Relaxed structures: YZnGa

Hydrostatic pressure was applied to YZnGa. The atoms and the lattice relaxed at each pressure.

YZnGa (P63mc), relaxed in LDA (VASP):
{"group": "P6_3mc", "cell": {"a": 4.304, "c": 7.001}, "sites": [["Ga", "2b", "1/3", "2/3", 0.7822], ["Y", "2a", 0, 0, 0.0004], ["Zn", "2b", "1/3", "2/3", 0.2145]]}

YZnGa (P63mc), relaxed in MS2 (GPAW):
{"group": "P6_3mc", "cell": {"a": 4.364, "c": 7.138}, "sites": [["Ga", "2b", "1/3", "2/3", 0.7799], ["Y", "2a", 0, 0, 0.0003], ["Zn", "2b", "1/3", "2/3", 0.2168]]}

YZnGa (P63mc), relaxed in MS-B86bl (VASP):
{"group": "P6_3mc", "cell": {"a": 4.385, "c": 7.219}, "sites": [["Ga", "2b", "1/3", "2/3", 0.7746], ["Y", "2a", 0, 0, 0.4983], ["Zn", "2b", "1/3", "2/3", 0.2241]]}

YZnGa (P63mc), relaxed in HSE12 (our DFT code):
{"group": "P6_3mc", "cell": {"a": 4.417, "c": 7.174}, "sites": [["Ga", "2b", "1/3", "2/3", 0.7847], ["Y", "2a", 0, 0, 0.4996], ["Zn", "2b", "1/3", "2/3", 0.2127]]}

YZnGa (P63mc), at 4 GPa, relaxed in r2SCAN (our DFT code):
{"group": "P6_3mc", "cell": {"a": 4.327, "c": 7.054}, "sites": [["Ga", "2b", "1/3", "2/3", 0.7828], ["Y", "2a", 0, 0, 0.0005], ["Zn", "2b", "1/3", "2/3", 0.2137]]}

YZnGa (P63mc), at 4 GPa, relaxed in PBEsol (our DFT code):
{"group": "P6_3mc", "cell": {"a": 4.301, "c": 6.938}, "sites": [["Ga", "2b", "1/3", "2/3", 0.7811], ["Y", "2a", 0, 0, 0.0004], ["Zn", "2b", "1/3", "2/3", 0.2155]]}

YZnGa (P63mc), at 4 GPa, relaxed in LDA (VASP):
{"group": "P6_3mc", "cell": {"a": 4.257, "c": 6.872}, "sites": [["Ga", "2b", "1/3", "2/3", 0.782], ["Y", "2a", 0, 0, 0.0005], ["Zn", "2b", "1/3", "2/3", 0.2145]]}

YZnGa (P63mc), at 4 GPa, relaxed in MS2 (GPAW):
{"group": "P6_3mc", "cell": {"a": 4.312, "c": 6.991}, "sites": [["Ga", "2b", "1/3", "2/3", 0.78], ["Y", "2a", 0, 0, 0.0004], ["Zn", "2b", "1/3", "2/3", 0.2166]]}

YZnGa (P63mc), at 4 GPa, relaxed in MS-B86bl (VASP):
{"group": "P6_3mc", "cell": {"a": 4.339, "c": 7.057}, "sites": [["Ga", "2b", "1/3", "2/3", 0.7814], ["Y", "2a", 0, 0, 0], ["Zn", "2b", "1/3", "2/3", 0.2155]]}

YZnGa (P63mc), at 4 GPa, relaxed in HSE06 (our DFT code):
{"group": "P6_3mc", "cell": {"a": 4.36, "c": 7.033}, "sites": [["Ga", "2b", "1/3", "2/3", 0.7838], ["Y", "2a", 0, 0, 0.4999], ["Zn", "2b", "1/3", "2/3", 0.2133]]}

YZnGa (P63mc), at 4 GPa, relaxed in HSE12 (our DFT code):
{"group": "P6_3mc", "cell": {"a": 4.358, "c": 7.031}, "sites": [["Ga", "2b", "1/3", "2/3", 0.7843], ["Y", "2a", 0, 0, 0.4999], ["Zn", "2b", "1/3", "2/3", 0.2127]]}

YZnGa (P63mc), at 8 GPa, relaxed in r2SCAN (our DFT code):
{"group": "P6_3mc", "cell": {"a": 4.282, "c": 6.932}, "sites": [["Ga", "2b", "1/3", "2/3", 0.7827], ["Y", "2a", 0, 0, 0.0006], ["Zn", "2b", "1/3", "2/3", 0.2137]]}

YZnGa (P63mc), at 8 GPa, relaxed in PBEsol (our DFT code):
{"group": "P6_3mc", "cell": {"a": 4.257, "c": 6.821}, "sites": [["Ga", "2b", "1/3", "2/3", 0.7809], ["Y", "2a", 0, 0, 0.0005], ["Zn", "2b", "1/3", "2/3", 0.2156]]}

YZnGa (P63mc), at 8 GPa, relaxed in LDA (VASP):
{"group": "P6_3mc", "cell": {"a": 4.216, "c": 6.762}, "sites": [["Ga", "2b", "1/3", "2/3", 0.7819], ["Y", "2a", 0, 0, 0.0006], ["Zn", "2b", "1/3", "2/3", 0.2145]]}

YZnGa (P63mc), at 8 GPa, relaxed in MS2 (GPAW):
{"group": "P6_3mc", "cell": {"a": 4.268, "c": 6.869}, "sites": [["Ga", "2b", "1/3", "2/3", 0.78], ["Y", "2a", 0, 0, 0.0005], ["Zn", "2b", "1/3", "2/3", 0.2165]]}

YZnGa (P63mc), at 8 GPa, relaxed in MS-B86bl (VASP):
{"group": "P6_3mc", "cell": {"a": 4.297, "c": 6.907}, "sites": [["Ga", "2b", "1/3", "2/3", 0.7829], ["Y", "2a", 0, 0, 0.0003], ["Zn", "2b", "1/3", "2/3", 0.2138]]}

YZnGa (P63mc), at 8 GPa, relaxed in HSE06 (our DFT code):
{"group": "P6_3mc", "cell": {"a": 4.311, "c": 6.912}, "sites": [["Ga", "2b", "1/3", "2/3", 0.7835], ["Y", "2a", 0, 0, 0.0001], ["Zn", "2b", "1/3", "2/3", 0.2134]]}

YZnGa (P63mc), at 8 GPa, relaxed in HSE12 (our DFT code):
{"group": "P6_3mc", "cell": {"a": 4.31, "c": 6.912}, "sites": [["Ga", "2b", "1/3", "2/3", 0.784], ["Y", "2a", 0, 0, 0.0001], ["Zn", "2b", "1/3", "2/3", 0.2129]]}

YZnGa (P63mc), at 12 GPa, relaxed in r2SCAN (our DFT code):
{"group": "P6_3mc", "cell": {"a": 4.242, "c": 6.827}, "sites": [["Ga", "2b", "1/3", "2/3", 0.7826], ["Y", "2a", 0, 0, 0.0006], ["Zn", "2b", "1/3", "2/3", 0.2137]]}

YZnGa (P63mc), at 12 GPa, relaxed in PBEsol (our DFT code):
{"group": "P6_3mc", "cell": {"a": 4.219, "c": 6.719}, "sites": [["Ga", "2b", "1/3", "2/3", 0.7807], ["Y", "2a", 0, 0, 0.0006], ["Zn", "2b", "1/3", "2/3", 0.2158]]}

YZnGa (P63mc), at 12 GPa, relaxed in LDA (VASP):
{"group": "P6_3mc", "cell": {"a": 4.182, "c": 6.667}, "sites": [["Ga", "2b", "1/3", "2/3", 0.7817], ["Y", "2a", 0, 0, 0.0007], ["Zn", "2b", "1/3", "2/3", 0.2147]]}

YZnGa (P63mc), at 12 GPa, relaxed in MS2 (GPAW):
{"group": "P6_3mc", "cell": {"a": 4.231, "c": 6.764}, "sites": [["Ga", "2b", "1/3", "2/3", 0.7799], ["Y", "2a", 0, 0, 0.0006], ["Zn", "2b", "1/3", "2/3", 0.2165]]}

YZnGa (P63mc), at 12 GPa, relaxed in MS-B86bl (VASP):
{"group": "P6_3mc", "cell": {"a": 4.251, "c": 6.791}, "sites": [["Ga", "2b", "1/3", "2/3", 0.7801], ["Y", "2a", 0, 0, 0.0006], ["Zn", "2b", "1/3", "2/3", 0.2163]]}

YZnGa (P63mc), at 12 GPa, relaxed in HSE06 (our DFT code):
{"group": "P6_3mc", "cell": {"a": 4.269, "c": 6.808}, "sites": [["Ga", "2b", "1/3", "2/3", 0.7831], ["Y", "2a", 0, 0, 0.0003], ["Zn", "2b", "1/3", "2/3", 0.2136]]}

YZnGa (P63mc), at 12 GPa, relaxed in HSE12 (our DFT code):
{"group": "P6_3mc", "cell": {"a": 4.268, "c": 6.81}, "sites": [["Ga", "2b", "1/3", "2/3", 0.7836], ["Y", "2a", 0, 0, 0.0002], ["Zn", "2b", "1/3", "2/3", 0.2131]]}
